Relaxed structures: Hf3Rh2NiInAl2

One point defect at a time was put into Hf3Rh2NiInAl2: Rh vacancy; Hf vacancy (site 2 of 2). The perfect cell has 27 atoms. Its lattice was held, and the atoms relaxed.

A neutral Rh vacancy in Hf3Rh2NiInAl2 (Cm), 27-atom cell, relaxed in r2SCAN:
26
Lattice="3.2711 6.3215 3.6746 -3.2711 6.3215 -3.6746 -3.2711 0 7.3492" pbc="T T T"
In -1.596 6.37 -1.137
Hf -0.013 0.043 -0.005
Rh -1.705 2.122 0.741
Rh -1.651 10.507 0.707
Ni -3.188 6.299 0.917
Ni -0.093 6.316 0.967
Al -1.656 4.643 1.722
Al -1.642 7.995 1.717
Hf -0.006 2.57 2.949
Hf 0.004 10.105 2.992
Hf -3.28 2.563 3.058
Hf -3.269 10.022 3.085
Hf -3.232 6.343 3.655
Hf -0.026 6.295 3.659
Rh -1.617 4.148 4.442
Rh -4.901 4.193 4.412
Rh -1.578 8.467 4.426
Al -1.558 1.589 5.366
Al -1.6 11.056 5.397
In -1.67 6.294 6.295
In 1.625 6.31 6.276
Hf -3.248 8.941 6.637
Hf -3.277 3.65 6.718
Ni 0.007 6.371 8.309
Al -1.648 4.765 9.047
Al -1.706 7.92 9.07

A neutral Rh vacancy in Hf3Rh2NiInAl2 (Cm), 27-atom cell, relaxed in PBEsol:
26
Lattice="3.265 6.2788 3.65 -3.265 6.2788 -3.65 -3.265 0 7.3" pbc="T T T"
In -1.59 6.329 -1.139
Hf -0.014 0.048 0.003
Rh -1.711 2.109 0.738
Rh -1.647 10.435 0.706
Ni -3.182 6.261 0.904
Ni -0.088 6.268 0.951
Al -1.656 4.608 1.717
Al -1.631 7.945 1.707
Hf -0.005 2.545 2.922
Hf -3.275 2.537 3.041
Hf 0.005 10.051 2.971
Hf -3.263 9.954 3.067
Hf -0.026 6.246 3.636
Hf -3.225 6.307 3.636
Rh -1.614 4.118 4.411
Rh -4.894 4.162 4.385
Rh -1.565 8.41 4.398
Al -1.558 1.585 5.335
Al -1.596 10.979 5.367
In -1.664 6.248 6.245
In 1.616 6.267 6.23
Hf -3.243 8.874 6.582
Hf -3.271 3.629 6.673
Ni 0.001 6.329 8.253
Al -1.644 4.721 8.994
Al -1.708 7.877 9.014

A neutral Hf vacancy (site 2 of 2) in Hf3Rh2NiInAl2 (Cm), 27-atom cell, relaxed in r2SCAN:
26
Lattice="3.2711 6.3215 3.6746 -3.2711 6.3215 -3.6746 -3.2711 0 7.3492" pbc="T T T"
In -1.69 6.357 -1.011
Rh -1.612 2.158 0.651
Rh -1.724 10.479 0.716
Ni 0.065 6.418 0.929
Ni -3.476 6.354 0.96
Al -1.745 4.737 1.702
Al -1.722 7.904 1.655
Hf -0.002 10.017 2.873
Hf -0.133 2.619 2.989
Hf -3.275 10.041 3.059
Hf -0.006 6.364 3.613
Hf -3.303 6.387 3.682
Rh -1.618 8.426 4.32
Rh -1.662 4.255 4.433
Rh -4.82 4.215 4.457
Rh -4.974 8.481 4.469
Al -1.781 1.702 5.368
Al -1.342 10.744 5.516
In 1.546 6.383 6.227
In -1.484 6.439 6.323
Hf -3.268 3.819 6.701
Hf -3.256 8.954 6.688
Hf -3.25 12.534 7.35
Ni 0.193 6.032 8.429
Al -1.418 7.918 8.996
Al -1.675 4.698 9.075

A neutral Hf vacancy (site 2 of 2) in Hf3Rh2NiInAl2 (Cm), 27-atom cell, relaxed in PBEsol:
26
Lattice="3.265 6.2788 3.65 -3.265 6.2788 -3.65 -3.265 0 7.3" pbc="T T T"
In -1.69 6.316 -1.015
Rh -1.609 2.146 0.642
Rh -1.735 10.411 0.712
Ni -3.465 6.309 0.949
Ni 0.052 6.368 0.916
Al -1.721 7.863 1.646
Al -1.749 4.688 1.7
Hf -0.002 9.962 2.845
Hf -0.135 2.591 2.968
Hf -3.27 9.98 3.045
Hf -0.007 6.324 3.585
Hf -3.296 6.351 3.661
Rh -1.606 8.368 4.291
Rh -4.792 4.177 4.428
Rh -1.66 4.229 4.407
Rh -4.974 8.427 4.438
Al -1.78 1.697 5.332
Al -1.328 10.657 5.487
In 1.538 6.345 6.177
In -1.477 6.402 6.278
Hf -3.251 8.888 6.645
Hf -3.26 3.811 6.659
Hf -3.243 12.44 7.308
Ni 0.204 5.982 8.373
Al -1.414 7.864 8.932
Al -1.673 4.663 9.021
